Relaxed structures: HfSiC2

Biaxial strain was applied to HfSiC2 in the (10-10) plane. Positive strain is tensile. Indices refer to the conventional cell of the ordered crystal (P63mc). The atoms and the rest of the lattice relaxed, so that the only stress is the imposed one.

HfSiC2 (P63mc), relaxed in PBE+SOC (our DFT code):
{"group": "P6_3mc", "cell": {"a": 3.365, "c": 10.839}, "sites": [["C", "2a", 0, 0, 0.485], ["C", "2b", "1/3", "2/3", 0.2636], ["Hf", "2a", 0, 0, 0.192], ["Si", "2b", "1/3", "2/3", 0.4354]]}

HfSiC2 (P63mc), +0.5% biaxial strain in the (10-10) plane, relaxed in PBEsol (VASP):
{"group": "Cmc2_1", "cell": {"a": 3.362, "b": 5.772, "c": 10.766}, "sites": [["C", "4a", 0, 0, 0.4849], ["C", "4a", 0, 0.3346, 0.7632], ["Hf", "4a", 0, 0.0001, 0.6922], ["Si", "4a", 0, 0.3335, 0.9357]]}

HfSiC2 (P63mc), +0.5% biaxial strain in the (10-10) plane, relaxed in PBE+SOC (our DFT code):
{"group": "Cmc2_1", "cell": {"a": 3.381, "b": 5.806, "c": 10.894}, "sites": [["C", "4a", 0, 0, 0.5148], ["C", "4a", 0, 0.3345, 0.7363], ["Hf", "4a", 0, 0, 0.8082], ["Si", "4a", 0, 0.3334, 0.5648]]}

HfSiC2 (P63mc), +0.5% biaxial strain in the (10-10) plane, relaxed in r2SCAN (our DFT code):
{"group": "Cmc2_1", "cell": {"a": 3.375, "b": 5.795, "c": 10.805}, "sites": [["C", "4a", 0, 0.0001, 0.9852], ["C", "4a", 0, 0.3345, 0.7632], ["Hf", "4a", 0, 0, 0.6926], ["Si", "4a", 0, 0.3334, 0.9349]]}

HfSiC2 (P63mc), +1% biaxial strain in the (10-10) plane, relaxed in PBEsol (VASP):
{"group": "Cmc2_1", "cell": {"a": 3.379, "b": 5.75, "c": 10.819}, "sites": [["C", "4a", 0, 0.0002, 0.4851], ["C", "4a", 0, 0.3358, 0.7634], ["Hf", "4a", 0, 0, 0.692], ["Si", "4a", 0, 0.3335, 0.9355]]}

HfSiC2 (P63mc), +1% biaxial strain in the (10-10) plane, relaxed in PBE+SOC (our DFT code):
{"group": "Cmc2_1", "cell": {"a": 3.398, "b": 5.786, "c": 10.948}, "sites": [["C", "4a", 0, 0, 0.5146], ["C", "4a", 0, 0.3356, 0.7361], ["Hf", "4a", 0, 0.0001, 0.3083], ["Si", "4a", 0, 0.3334, 0.5649]]}

HfSiC2 (P63mc), +1% biaxial strain in the (10-10) plane, relaxed in r2SCAN (our DFT code):
{"group": "Cmc2_1", "cell": {"a": 3.392, "b": 5.775, "c": 10.859}, "sites": [["C", "4a", 0, 0.0002, 0.9854], ["C", "4a", 0, 0.3356, 0.7634], ["Hf", "4a", 0, 0, 0.1925], ["Si", "4a", 0, 0.3335, 0.9347]]}

HfSiC2 (P63mc), +1.5% biaxial strain in the (10-10) plane, relaxed in PBEsol (VASP):
{"group": "Cmc2_1", "cell": {"a": 3.396, "b": 5.729, "c": 10.873}, "sites": [["C", "4a", 0, 0.0003, 0.0147], ["C", "4a", 0, 0.3369, 0.7364], ["Hf", "4a", 0, 0, 0.3082], ["Si", "4a", 0, 0.3336, 0.5647]]}

HfSiC2 (P63mc), +1.5% biaxial strain in the (10-10) plane, relaxed in PBE+SOC (our DFT code):
{"group": "Cmc2_1", "cell": {"a": 3.415, "b": 5.766, "c": 11.003}, "sites": [["C", "4a", 0, 0, 0.4856], ["C", "4a", 0, 0.3365, 0.764], ["Hf", "4a", 0, 0.0002, 0.1915], ["Si", "4a", 0, 0.3334, 0.9349]]}

HfSiC2 (P63mc), +1.5% biaxial strain in the (10-10) plane, relaxed in r2SCAN (our DFT code):
{"group": "Cmc2_1", "cell": {"a": 3.409, "b": 5.754, "c": 10.912}, "sites": [["C", "4a", 0, 0.0003, 0.9856], ["C", "4a", 0, 0.3367, 0.7636], ["Hf", "4a", 0, 0.0001, 0.1923], ["Si", "4a", 0, 0.3336, 0.9346]]}

HfSiC2 (P63mc), +1.5% biaxial strain in the (10-10) plane, other dimensions held, relaxed in PBEsol (VASP):
{"group": "Cmc2_1", "cell": {"a": 3.396, "b": 5.795, "c": 10.873}, "sites": [["C", "4a", 0, 0.0001, 0.5146], ["C", "4a", 0, 0.3354, 0.7369], ["Hf", "4a", 0, 0, 0.8077], ["Si", "4a", 0, 0.3335, 0.5648]]}

HfSiC2 (P63mc), +1.5% biaxial strain in the (10-10) plane, other dimensions held, relaxed in PBE+SOC (our DFT code):
{"group": "Cmc2_1", "cell": {"a": 3.415, "b": 5.827, "c": 11.003}, "sites": [["C", "4a", 0, 0.0002, 0.9857], ["C", "4a", 0, 0.3352, 0.7636], ["Hf", "4a", 0, 0.0001, 0.192], ["Si", "4a", 0, 0.3334, 0.9347]]}

HfSiC2 (P63mc), +1.5% biaxial strain in the (10-10) plane, other dimensions held, relaxed in r2SCAN (our DFT code):
{"group": "Cmc2_1", "cell": {"a": 3.409, "b": 5.817, "c": 10.912}, "sites": [["C", "4a", 0, 0.0004, 0.9856], ["C", "4a", 0, 0.3353, 0.7632], ["Hf", "4a", 0, 0, 0.1928], ["Si", "4a", 0, 0.3335, 0.9344]]}
